Crystal record: Co5NiTe8 (F-43m)

This crystal was derived from Co5NiS8 (F-43m) by replacing S by Te.

How was it computed?
The geometry is from r2SCAN (VASP, 520 eV cutoff) under symmetry constraints. Values from PBEsol (VASP) and the machine-learned potential MACE-MPA-0 follow a separate relaxation.

Computing times, on virtual CPUs of a shared Intel Xeon server
Method | k-points | One run
r2SCAN (VASP) | 6×6×6 | not given
r2SCAN (GPAW) | 6×6×6 | 5.8 min on 8 CPUs
PBEsol (VASP) | 6×6×6 | not given
MS0 (VASP) | 6×6×6 | not given
MACE-MPA-0 | n/a | under 1 s on 1 CPU
One run is the wall time to compute the 14-atom cell from scratch, at fixed geometry with those k-points, plus any analysis of its bands, orbitals and charges, which differs between methods.

The properties listed below are for a state with no moment on Co or Ni. The density of states is a broadened average over interpolated bands, and can be 20% or more from the value at the Fermi level itself.

Where are the atoms?
The crystal is cubic (F-43m). Its primitive cell in extended XYZ format, in Å:
14
Lattice="0 5.26 5.26 5.26 0 5.26 5.26 5.26 0" pbc="T T T"
Te 4.019 6.501 4.019
Te 4.019 4.019 6.501
Te 6.501 6.501 6.501
Te 6.501 4.019 4.019
Te 3.852 1.408 3.852
Te 3.852 3.852 1.408
Te 1.408 1.408 1.408
Te 1.408 3.852 3.852
Co 7.89 7.89 7.89
Co 6.576 3.944 6.576
Co 6.576 6.576 3.944
Co 3.944 3.944 3.944
Co 3.944 6.576 6.576
Ni 0 0 0

What does the calculation predict?
Formation energy (eV/atom): r2SCAN gives −0.148, PBEsol gives −0.220, MACE-MPA-0 gives −0.202
Volume per atom (Å³): r2SCAN gives 20.79, PBEsol gives 20.12, MACE-MPA-0 gives 21.16
Bulk modulus (GPa): MACE-MPA-0 gives 89
Density of states within 0.4 eV of E_F (states/eV per atom): r2SCAN gives 0.60, PBEsol gives 0.60

It has no band gap in r2SCAN, and the states at the Fermi level are mainly Co d. The hybrid HSE06 in the program VASP has no result, as it failed a test of convergence. PBEsol+DMFT in the program w2dynamics has no result, as it moved more charge than its fixed density allows.

What is known of its stability?
At 0 K, MACE-MPA-0 finds no imaginary vibration at the zone centre.